Relaxed structures: Ti2SiGe

Hydrostatic pressure was applied to Ti2SiGe. The atoms and the lattice relaxed at each pressure.

Ti2SiGe (Pmmm), at 5 GPa, relaxed in PBE (GPAW):
{"group": "Pmmm", "cell": {"a": 3.631, "b": 3.771, "c": 4.337}, "sites": [["Ge", "1g", 0, 0.5, 0.5], ["Si", "1f", 0.5, 0.5, 0], ["Ti", "1a", 0, 0, 0], ["Ti", "1d", 0.5, 0, 0.5]]}

Ti2SiGe (Pmmm), at 10 GPa, relaxed in PBE (GPAW):
{"group": "Pmmm", "cell": {"a": 3.601, "b": 3.75, "c": 4.253}, "sites": [["Ge", "1g", 0, 0.5, 0.5], ["Si", "1f", 0.5, 0.5, 0], ["Ti", "1a", 0, 0, 0], ["Ti", "1d", 0.5, 0, 0.5]]}

Ti2SiGe (Pmmm), at 15 GPa, relaxed in PBE (GPAW):
{"group": "Pmmm", "cell": {"a": 3.574, "b": 3.731, "c": 4.181}, "sites": [["Ge", "1g", 0, 0.5, 0.5], ["Si", "1f", 0.5, 0.5, 0], ["Ti", "1a", 0, 0, 0], ["Ti", "1d", 0.5, 0, 0.5]]}
